Relaxed structures: Cd3HgS4

In Cd3HgS4, one Cd atom in 12 was replaced by Cu, Ag or Au. All runs used one cell of 32 atoms, in which the atoms and the lattice relaxed.

Cd3HgS4 (P-43m), relaxed in SOGGA (VASP):
{"group": "P-43m", "cell": {"a": 5.827}, "sites": [["Cd", "3c", 0, 0.5, 0.5], ["Hg", "1a", 0, 0, 0], ["S", "4e", 0.2515, 0.2515, 0.7485]]}

Cu substituting for Cd in Cd3HgS4 (P-43m), 1 in 12, relaxed in r2SCAN (VASP):
{"group": "I-42m", "cell": {"a": 11.706, "c": 11.696}, "sites": [["Cd", "2a", 0, 0, 0], ["Cd", "4c", 0, 0.5, 0], ["Cd", "16j", 0.0013, 0.2465, 0.7463], ["Cu", "2b", 0, 0, 0.5], ["Hg", "8i", 0.2441, 0.2441, 0.5044], ["S", "8i", 0.1126, 0.1126, 0.616], ["S", "8i", 0.1257, 0.1257, 0.1251], ["S", "16j", 0.1241, 0.3741, 0.8731]]}

Cu substituting for Cd in Cd3HgS4 (P-43m), 1 in 12, relaxed in PBEsol (Quantum ESPRESSO):
{"group": "I-42m", "cell": {"a": 11.581, "c": 11.569}, "sites": [["Cd", "2a", 0, 0, 0], ["Cd", "4c", 0, 0.5, 0], ["Cd", "16j", 0.0017, 0.2464, 0.7462], ["Cu", "2b", 0, 0, 0.5], ["Hg", "8i", 0.2444, 0.2444, 0.5046], ["S", "8i", 0.1124, 0.1124, 0.6154], ["S", "8i", 0.1257, 0.1257, 0.1252], ["S", "16j", 0.1243, 0.374, 0.8732]]}

Cu substituting for Cd in Cd3HgS4 (P-43m), 1 in 12, relaxed in SOGGA (VASP):
{"group": "I-42m", "cell": {"a": 11.557, "c": 11.547}, "sites": [["Cd", "2a", 0, 0, 0], ["Cd", "4c", 0, 0.5, 0], ["Cd", "16j", 0.0016, 0.2463, 0.7461], ["Cu", "2b", 0, 0, 0.5], ["Hg", "8i", 0.2443, 0.2443, 0.5044], ["S", "8i", 0.1124, 0.1124, 0.6153], ["S", "8i", 0.1259, 0.1259, 0.125], ["S", "16j", 0.1243, 0.374, 0.8733]]}

Ag substituting for Cd in Cd3HgS4 (P-43m), 1 in 12, relaxed in r2SCAN (VASP):
{"group": "I-42m", "cell": {"a": 11.769, "c": 11.774}, "sites": [["Ag", "2b", 0, 0, 0.5], ["Cd", "2a", 0, 0, 0], ["Cd", "4c", 0, 0.5, 0], ["Cd", "16j", 0.0009, 0.2492, 0.7493], ["Hg", "8i", 0.247, 0.247, 0.5031], ["S", "8i", 0.1221, 0.1221, 0.6253], ["S", "8i", 0.1244, 0.1244, 0.1256], ["S", "16j", 0.1244, 0.3753, 0.3744]]}

Ag substituting for Cd in Cd3HgS4 (P-43m), 1 in 12, relaxed in PBEsol (Quantum ESPRESSO):
{"group": "I-42m", "cell": {"a": 11.643, "c": 11.644}, "sites": [["Ag", "2b", 0, 0, 0.5], ["Cd", "2a", 0, 0, 0], ["Cd", "4c", 0, 0.5, 0], ["Cd", "16j", 0.0013, 0.249, 0.7491], ["Hg", "8i", 0.2474, 0.2474, 0.5033], ["S", "8i", 0.1215, 0.1215, 0.6242], ["S", "8i", 0.1244, 0.1244, 0.1258], ["S", "16j", 0.1246, 0.3751, 0.3744]]}

Ag substituting for Cd in Cd3HgS4 (P-43m), 1 in 12, relaxed in SOGGA (VASP):
{"group": "I-42m", "cell": {"a": 11.619, "c": 11.62}, "sites": [["Ag", "2b", 0, 0, 0.5], ["Cd", "2a", 0, 0, 0], ["Cd", "4c", 0, 0.5, 0], ["Cd", "16j", 0.0014, 0.249, 0.7489], ["Hg", "8i", 0.2474, 0.2474, 0.5033], ["S", "8i", 0.1214, 0.1214, 0.6239], ["S", "8i", 0.1245, 0.1245, 0.1258], ["S", "16j", 0.1246, 0.375, 0.3745]]}

Au substituting for Cd in Cd3HgS4 (P-43m), 1 in 12, relaxed in r2SCAN (VASP):
{"group": "I-42m", "cell": {"a": 11.767, "c": 11.762}, "sites": [["Au", "2b", 0, 0, 0.5], ["Cd", "2a", 0, 0, 0], ["Cd", "4c", 0, 0.5, 0], ["Cd", "16j", 0.0007, 0.249, 0.7488], ["Hg", "8i", 0.2475, 0.2475, 0.5031], ["S", "8i", 0.1207, 0.1207, 0.6233], ["S", "8i", 0.1243, 0.1243, 0.126], ["S", "16j", 0.1246, 0.3753, 0.8742]]}

Au substituting for Cd in Cd3HgS4 (P-43m), 1 in 12, relaxed in PBEsol (Quantum ESPRESSO):
{"group": "I-42m", "cell": {"a": 11.645, "c": 11.632}, "sites": [["Au", "2b", 0, 0, 0.5], ["Cd", "2a", 0, 0, 0], ["Cd", "4c", 0, 0.5, 0], ["Cd", "16j", 0.0012, 0.249, 0.7485], ["Hg", "8i", 0.248, 0.248, 0.5033], ["S", "8i", 0.1205, 0.1205, 0.6225], ["S", "8i", 0.1242, 0.1242, 0.1264], ["S", "16j", 0.1248, 0.3752, 0.8744]]}

Au substituting for Cd in Cd3HgS4 (P-43m), 1 in 12, relaxed in SOGGA (VASP):
{"group": "I-42m", "cell": {"a": 11.62, "c": 11.609}, "sites": [["Au", "2b", 0, 0, 0.5], ["Cd", "2a", 0, 0, 0], ["Cd", "4c", 0, 0.5, 0], ["Cd", "16j", 0.0013, 0.2489, 0.7484], ["Hg", "8i", 0.2481, 0.2481, 0.5033], ["S", "8i", 0.1204, 0.1204, 0.6221], ["S", "8i", 0.1243, 0.1243, 0.1264], ["S", "16j", 0.1249, 0.3751, 0.8744]]}
